MgZnSi (P63/mmc)

This crystal was modelled from CaZnGe (P63/mmc) by replacing Ca by Mg, then replacing Ge by Si.

Method
We optimised the atoms and lattice with plane-wave r2SCAN in our DFT code, keeping the symmetry. For comparison we relaxed it with the hybrid HSE06 (our DFT code), PBEsol (our DFT code) and the machine-learned potential PET-OMat-S.

Computing times, on virtual CPUs of a shared AMD EPYC server
Method | k-points | One run
r2SCAN (our DFT code) | 11×11×6 | 39 s on 1 CPU
r2SCAN (VASP) | 11×11×6 | not given
PBEsol (our DFT code) | 11×11×6 | 23 s on 1 CPU
r2SCAN+SOC (our DFT code) | 11×11×6 | 69 s on 1 CPU
HSEsol (our DFT code) | 9×9×5 | 40 s on 4 CPUs
HSE06 (our DFT code) | 9×9×5 | 39 s on 4 CPUs
PET-OMat-S | n/a | under 1 s on 1 CPU
One run is the wall time to compute the 6-atom cell from scratch, at fixed geometry with those k-points, plus any analysis of its bands, orbitals and charges, which differs between methods.

A machine-learned potential finds that this structure, once disturbed, distorts and gains at least 39 meV per atom. HSE06 tends to make a metal's bands too wide and its moments too large, so a GGA is often nearer to measurement. The density of states is a broadened average over interpolated bands, and can be 20% or more from the value at the Fermi level itself.

Structure
{"space_group": "P63/mmc (No. 194)", "abc_angstrom": [4.075, 4.075, 7.435], "angles": [90, 90, 120], "sites": [["Mg", "2a", 0, 0, 0], ["Zn", "2c", 0.3333, 0.6667, 0.25], ["Si", "2d", 0.6667, 0.3333, 0.25]]}

Stability
At 0 K, PBEsol finds it unstable, with imaginary vibration at the zone centre (down to 103i cm⁻¹).

Properties
Property | Method and value
Formation energy (eV/atom) | r2SCAN gives −0.008, HSE06 gives 0.020, PBEsol gives −0.015, PET-OMat-S gives 0.001
Volume per atom (Å³) | r2SCAN gives 17.82, HSE06 gives 18.11, PBEsol gives 17.51, PET-OMat-S gives 17.95
Bulk modulus (GPa) | HSE06 gives 63, PBEsol gives 63, PET-OMat-S gives 62
Density of states at E_F (states/eV per atom) | r2SCAN gives 0.12, HSE06 gives 0.10, PBEsol gives 0.20
Shear modulus (GPa) | PBEsol gives 26, PET-OMat-S gives 35
Debye temperature from elasticity (K) | PBEsol gives 342, PET-OMat-S gives 392

It has no band gap in r2SCAN. It has none in HSEsol or HSE06 either. TM in the program VASP has no result, as it relaxes the parent to another structure.